Relaxed structures: Ag2ZnSnS4

In Ag2ZnSnS4, one Sn atom in 4 was replaced by Ge or Pb. All runs used one cell of 32 atoms, in which the atoms and the lattice relaxed.

Ge substituting for Sn in Ag2ZnSnS4 (I-4), 1 in 4, relaxed in r2SCAN (VASP):
{"group": "I-4", "cell": {"a": 8.196, "c": 21.489}, "sites": [["Ag", "4e", 0, 0, 0.2544], ["Ag", "4f", 0, 0.5, 0.0015], ["Ag", "8g", 0.2435, 0.7488, 0.1231], ["Ge", "2a", 0, 0, 0], ["S", "8g", 0.012, 0.7428, 0.8136], ["S", "8g", 0.0138, 0.2409, 0.5643], ["S", "8g", 0.0161, 0.2246, 0.0593], ["S", "8g", 0.0194, 0.736, 0.3171], ["Sn", "2b", 0, 0, 0.5], ["Sn", "2c", 0, 0.5, 0.25], ["Sn", "2d", 0, 0.5, 0.75], ["Zn", "8g", 0.2417, 0.7524, 0.8772]]}

Ge substituting for Sn in Ag2ZnSnS4 (I-4), 1 in 4, relaxed in PBEsol (VASP):
{"group": "I-4", "cell": {"a": 8.06, "c": 21.59}, "sites": [["Ag", "4e", 0, 0, 0.254], ["Ag", "4f", 0, 0.5, 0.0012], ["Ag", "8g", 0.2438, 0.7498, 0.1231], ["Ge", "2a", 0, 0, 0], ["S", "8g", 0.0101, 0.7471, 0.8138], ["S", "8g", 0.0117, 0.2448, 0.5647], ["S", "8g", 0.0137, 0.2291, 0.0596], ["S", "8g", 0.016, 0.7403, 0.3174], ["Sn", "2b", 0, 0, 0.5], ["Sn", "2c", 0, 0.5, 0.25], ["Sn", "2d", 0, 0.5, 0.75], ["Zn", "8g", 0.2428, 0.7528, 0.8769]]}

Pb substituting for Sn in Ag2ZnSnS4 (I-4), 1 in 4, relaxed in r2SCAN (VASP):
{"group": "I-4", "cell": {"a": 8.231, "c": 21.849}, "sites": [["Ag", "4e", 0, 0, 0.247], ["Ag", "4f", 0, 0.5, 0.001], ["Ag", "8g", 0.2482, 0.7517, 0.626], ["Pb", "2a", 0, 0, 0], ["S", "8g", 0.0147, 0.7423, 0.3125], ["S", "8g", 0.0147, 0.2492, 0.0678], ["S", "8g", 0.0156, 0.2396, 0.5642], ["S", "8g", 0.0165, 0.7376, 0.815], ["Sn", "2b", 0, 0, 0.5], ["Sn", "2c", 0, 0.5, 0.25], ["Sn", "2d", 0, 0.5, 0.75], ["Zn", "8g", 0.2466, 0.7518, 0.3743]]}

Pb substituting for Sn in Ag2ZnSnS4 (I-4), 1 in 4, relaxed in PBEsol (VASP):
{"group": "I-4", "cell": {"a": 8.101, "c": 21.906}, "sites": [["Ag", "4e", 0, 0, 0.2473], ["Ag", "4f", 0, 0.5, 0.0008], ["Ag", "8g", 0.2483, 0.2485, 0.3741], ["Pb", "2a", 0, 0, 0], ["S", "8g", 0.0123, 0.7466, 0.3129], ["S", "8g", 0.0124, 0.2533, 0.068], ["S", "8g", 0.0128, 0.2439, 0.5645], ["S", "8g", 0.014, 0.7418, 0.8153], ["Sn", "2b", 0, 0, 0.5], ["Sn", "2c", 0, 0.5, 0.25], ["Sn", "2d", 0, 0.5, 0.75], ["Zn", "8g", 0.2466, 0.7518, 0.3744]]}
